Relaxed structures: Au

The outermost plane of Au on both faces of a (111) film of Au was replaced by Ni, Cu or Ag. The film has 3 atoms in its cell. They relaxed, at the in-plane lattice that an earlier step gave it.

A (111) film of Au, about 7 Å thick, with Ni for the outermost Au, spin-polarized, relaxed in PBEsol (VASP):
3
Lattice="2.8863 0 0 -1.4432 2.4996 0 0 0 17.705" pbc="T T F"
Ni 0 1.666 6.867
Au 1.443 0.833 8.853
Ni 0 0 10.838

A (111) film of Au, about 7 Å thick, with Cu for the outermost Au, relaxed in PBEsol (VASP):
3
Lattice="2.8863 0 0 -1.4432 2.4996 0 0 0 17.705" pbc="T T F"
Cu 0 1.666 6.804
Au 1.443 0.833 8.853
Cu 0 0 10.901

A (111) film of Au, about 7 Å thick, with Ag for the outermost Au, relaxed in PBEsol (VASP):
3
Lattice="2.8863 0 0 -1.4432 2.4996 0 0 0 17.705" pbc="T T F"
Ag 0 1.666 6.521
Au 1.443 0.833 8.853
Ag 0 0 11.184
